Relaxed structures: Mg2Ge

The outermost plane of Mg on both faces of a (111) film of Mg2Ge was replaced by Be, Ca or Sn. The film has 9 atoms in its cell. They relaxed, at the in-plane lattice that an earlier step gave it.

A (111) film of Mg2Ge, about 11 Å thick, relaxed in PBEsol (VASP):
9
Lattice="4.5031 0 0 -2.2516 3.8998 0 0 0 22.1806" pbc="T T F"
Mg 0 0 6.684
Ge 2.252 1.3 7.344
Mg 0 2.6 8.356
Mg 2.252 1.3 10.154
Ge 0 2.6 11.09
Mg 0 0 12.026
Mg 0 2.6 13.825
Ge 0 0 14.836
Mg 2.252 1.3 15.497

A (111) film of Mg2Ge, about 11 Å thick, with Be for the outermost Mg, relaxed in PBEsol (VASP):
9
Lattice="4.5031 0 0 -2.2516 3.8998 0 0 0 21.8348" pbc="T T F"
Be 0 0 7.06
Ge 2.252 1.3 7.06
Mg 0 2.6 8.185
Mg 2.252 1.3 9.976
Ge 0 2.6 10.917
Mg 0 0 11.858
Mg 0 2.6 13.65
Ge 0 0 14.775
Be 2.252 1.3 14.775

A (111) film of Mg2Ge, about 11 Å thick, with Ca for the outermost Mg, relaxed in PBEsol (VASP):
9
Lattice="4.5031 0 0 -2.2516 3.8998 0 0 0 21.8348" pbc="T T F"
Ca 0 0 6.015
Ge 2.252 1.3 7.211
Mg 0 2.6 8.147
Mg 2.252 1.3 9.987
Ge 0 2.6 10.917
Mg 0 0 11.848
Mg 0 2.6 13.688
Ge 0 0 14.624
Ca 2.252 1.3 15.82

A (111) film of Mg2Ge, about 11 Å thick, with Sn for the outermost Mg, relaxed in PBEsol (VASP):
9
Lattice="4.5031 0 0 -2.2516 3.8998 0 0 0 21.8348" pbc="T T F"
Sn 0 0 5.952
Ge 2.252 1.3 7.257
Mg 0 2.6 8.16
Mg 2.252 1.3 10.011
Ge 0 2.6 10.917
Mg 0 0 11.824
Mg 0 2.6 13.675
Ge 0 0 14.578
Sn 2.252 1.3 15.883
